Crystal record: Rb8AgAuBr6 (Immm)

This crystal was derived from Cs4AuBr3 (Cmmm) by replacing 50% of the Au by Ag in an ordered pattern, then replacing Cs by Rb.

We optimised the atoms and lattice with plane-wave HSE06 in VASP, keeping the symmetry. We then ran r2SCAN+rVV10 (VASP) on the result. For comparison we relaxed it with r2SCAN (VASP) and the machine-learned potential PET-OMAD-S.

Computing times, on virtual CPUs of a shared Intel Xeon server
Method | k-points | One run
HSE06 (VASP) | 2×2×2 | 9.4 min on 16 CPUs
r2SCAN (VASP) | 3×3×3 | 5.3 min on 8 CPUs
r2SCAN+rVV10 (VASP) | 3×3×3 | 9.3 min on 4 CPUs
r2SCANh (VASP) | 2×2×2 | 5.7 min on 16 CPUs
PET-OMAD-S | n/a | under 1 s on 1 CPU
One run is the wall time to compute the 16-atom cell from scratch, at fixed geometry with those k-points, plus any analysis of its bands, orbitals and charges, which differs between methods. Semilocal runs correct the energies, forces and stresses of HSE06 (VASP) for a coarse k-mesh, and a single run's time leaves them out.

The formation energy's elemental references include the Br2 molecule. The HSE06 k-mesh is coarse, which can put its gap about 0.05 eV off.

Property | Method and value
Band gap (eV) | HSE06 gives 2.77, r2SCAN gives 2.59, r2SCAN+rVV10 gives 2.51
Formation energy (eV/atom) | HSE06 gives −1.447, r2SCAN gives −1.565, PET-OMAD-S gives −1.334
Volume per atom (Å³) | HSE06 gives 43.84, r2SCAN gives 42.32, PET-OMAD-S gives 40.83
Bulk modulus (GPa) | PET-OMAD-S gives 12
Harmonic-mean hole mass (m_e) | r2SCAN gives 3.10

At 0 K, PET-OMAD-S finds no imaginary vibration at the zone centre.

{"space_group": "Immm (No. 71)", "abc_angstrom": [9.95, 9.995, 14.106], "angles": [90, 90, 90], "sites": [["Br", "2a", 0, 0, 0], ["Br", "2b", 0.5, 0, 0], ["Br", "8k", 0.25, 0.25, 0.25], ["Rb", "8n", 0.2526, 0.2425, 0], ["Rb", "4j", 0.5, 0, 0.2453], ["Rb", "4i", 0, 0, 0.2481], ["Ag", "2d", 0, 0.5, 0], ["Au", "2c", 0, 0, 0.5]]}